Monoclinic In6GaAs2PSb4 from first principles

This crystal was modelled from In6GaAs3Sb4 (Cm; itself made from InSb by substitution) by replacing 33.3% of the As by P in an ordered pattern.

Method
We optimised the atoms and lattice with plane-wave r2SCAN in VASP, keeping the symmetry. We then ran the hybrid HSE06 (VASP) on the result. For comparison we relaxed it with PBEsol (VASP).

Computing times, on virtual CPUs of a shared Intel Xeon server
Method | k-points | One run
r2SCAN (VASP) | 6×6×3 | 4.7 min on 16 CPUs
PBEsol (VASP) | 6×6×3 | 3.6 min on 8 CPUs
PBE0 (VASP) | 3×3×2 | 11 min on 16 CPUs
HSE06 (VASP) | 3×3×2 | 9.2 min on 16 CPUs
One run is the wall time to compute the 14-atom cell from scratch, at fixed geometry with those k-points, plus any analysis of its bands, orbitals and charges, which differs between methods.

Spin-orbit coupling is left out of the properties listed below, though the crystal holds Sb. The formation energy's elemental references include orthorhombic P.

Structure
data_In6GaAs2PSb4
_symmetry_space_group_name_H-M 'Cm'
_symmetry_Int_Tables_number 8
_cell_length_a 19.319
_cell_length_b 4.44
_cell_length_c 10.827
_cell_angle_alpha 90
_cell_angle_beta 111.8
_cell_angle_gamma 90
loop_
_atom_site_label
_atom_site_fract_x
_atom_site_fract_y
_atom_site_fract_z
Ga1 0.2925 0 0.872
P1 0.2872 0 0.09
As1 0.4253 0 0.543
As2 0.8501 0 0.8321
In1 0.991 0 0.9991
In2 0.4148 0 0.2891
In3 0.8622 0 0.5932
In4 0.722 0 0.1191
In5 0.1473 0 0.4243
In6 0.5678 0 0.7005
Sb1 0.7227 0 0.3807
Sb2 0.1536 0 0.6872
Sb3 0.5684 0 0.9593
Sb4 0.9951 0 0.2603

Ga has 2 As at 2.59, 1 P at 2.40 and 1 Sb at 2.69 Å.

Properties
Property | r2SCAN | HSE06 | PBEsol
Band gap (eV) | 0.00 | 0.18 | 0.00
Formation energy (eV/atom) | −0.266 | n/a | −0.104
Volume per atom (Å³) | 30.80 | n/a | 30.35

It has no band gap in r2SCAN.

Stability
At 0 K, the machine-learned potential PET-MAD-S 1.6+D3(BJ) finds no imaginary vibration in a supercell of 56 atoms.